Relaxed structures: Pb2SnZnSe4

In Pb2SnZnSe4, every Zn atom was replaced by Mg or Cd. Each began in the structure of Pb2SnZnSe4, and the atoms and the lattice relaxed within its symmetry.

Pb2SnZnSe4 (Pm), relaxed in vdW-DF (SIESTA):
{"group": "Pm", "cell": {"a": 7.454, "b": 4.174, "c": 9.331, "beta": 106.25}, "sites": [["Pb", "1a", 0.3482, 0, 0.1943], ["Pb", "1b", 0.0334, 0.5, 0.6659], ["Se", "1a", 0.1765, 0, 0.512], ["Se", "1a", 0.8879, 0, 0.0626], ["Se", "1b", 0.3557, 0.5, 0.9665], ["Se", "1b", 0.6696, 0.5, 0.3899], ["Sn", "1b", 0.685, 0.5, 0.8807], ["Zn", "1a", 0.8438, 0, 0.3281]]}

Pb2SnMgSe4 (Pm), relaxed in PBEsol (our DFT code):
{"group": "Pm", "cell": {"a": 7.287, "b": 3.993, "c": 8.668, "beta": 106.69}, "sites": [["Mg", "1a", 0.8494, 0, 0.3175], ["Pb", "1a", 0.3506, 0, 0.2141], ["Pb", "1b", 0.036, 0.5, 0.6893], ["Se", "1a", 0.1838, 0, 0.5304], ["Se", "1a", 0.8874, 0, 0.0284], ["Se", "1b", 0.3651, 0.5, 0.9761], ["Se", "1b", 0.6648, 0.5, 0.393], ["Sn", "1b", 0.663, 0.5, 0.8511]]}

Pb2SnMgSe4 (Pm), relaxed in vdW-DF (SIESTA):
{"group": "Pm", "cell": {"a": 7.648, "b": 4.197, "c": 9.155, "beta": 106.76}, "sites": [["Mg", "1a", 0.8476, 0, 0.3204], ["Pb", "1a", 0.3505, 0, 0.2054], ["Pb", "1b", 0.0366, 0.5, 0.6783], ["Se", "1a", 0.1766, 0, 0.5226], ["Se", "1a", 0.8859, 0, 0.0414], ["Se", "1b", 0.3604, 0.5, 0.9745], ["Se", "1b", 0.6735, 0.5, 0.3904], ["Sn", "1b", 0.6689, 0.5, 0.867]]}

Pb2SnCdSe4 (Pm), relaxed in PBEsol (our DFT code):
{"group": "Pm", "cell": {"a": 7.28, "b": 4.02, "c": 8.629, "beta": 106.55}, "sites": [["Cd", "1a", 0.8444, 0, 0.3148], ["Pb", "1a", 0.3509, 0, 0.2153], ["Pb", "1b", 0.0449, 0.5, 0.6942], ["Se", "1a", 0.1897, 0, 0.5331], ["Se", "1a", 0.8861, 0, 0.0206], ["Se", "1b", 0.3701, 0.5, 0.9766], ["Se", "1b", 0.6526, 0.5, 0.402], ["Sn", "1b", 0.6614, 0.5, 0.8433]]}

Pb2SnCdSe4 (Pm), held on the lattice of Pb2SnZnSe4, relaxed in r2SCAN (our DFT code):
{"group": "Pm", "cell": {"a": 7.208, "b": 3.998, "c": 9.1, "beta": 106.49}, "sites": [["Cd", "1a", 0.8518, 0, 0.3204], ["Pb", "1a", 0.3489, 0, 0.2027], ["Pb", "1b", 0.0414, 0.5, 0.6808], ["Se", "1a", 0.1973, 0, 0.5334], ["Se", "1a", 0.8829, 0, 0.0358], ["Se", "1b", 0.3604, 0.5, 0.9706], ["Se", "1b", 0.6495, 0.5, 0.3946], ["Sn", "1b", 0.6677, 0.5, 0.8616]]}

Pb2SnCdSe4 (Pm), held on the lattice of Pb2SnZnSe4, relaxed in PBEsol (our DFT code):
{"group": "Pm", "cell": {"a": 7.139, "b": 3.966, "c": 8.811, "beta": 105.89}, "sites": [["Cd", "1a", 0.8487, 0, 0.3172], ["Pb", "1a", 0.3478, 0, 0.2109], ["Pb", "1b", 0.0422, 0.5, 0.6871], ["Se", "1a", 0.1975, 0, 0.5313], ["Se", "1a", 0.8874, 0, 0.0276], ["Se", "1b", 0.3623, 0.5, 0.9736], ["Se", "1b", 0.6495, 0.5, 0.4015], ["Sn", "1b", 0.6647, 0.5, 0.8507]]}

Pb2SnCdSe4 (Pm), held on the lattice of Pb2SnZnSe4, relaxed in vdW-DF (SIESTA):
{"group": "Pm", "cell": {"a": 7.464, "b": 4.174, "c": 9.313, "beta": 106.2}, "sites": [["Cd", "1a", 0.8453, 0, 0.3202], ["Pb", "1a", 0.3472, 0, 0.2016], ["Pb", "1b", 0.0447, 0.5, 0.6791], ["Se", "1a", 0.1955, 0, 0.5291], ["Se", "1a", 0.8875, 0, 0.0359], ["Se", "1b", 0.3601, 0.5, 0.9713], ["Se", "1b", 0.649, 0.5, 0.4005], ["Sn", "1b", 0.6706, 0.5, 0.8622]]}
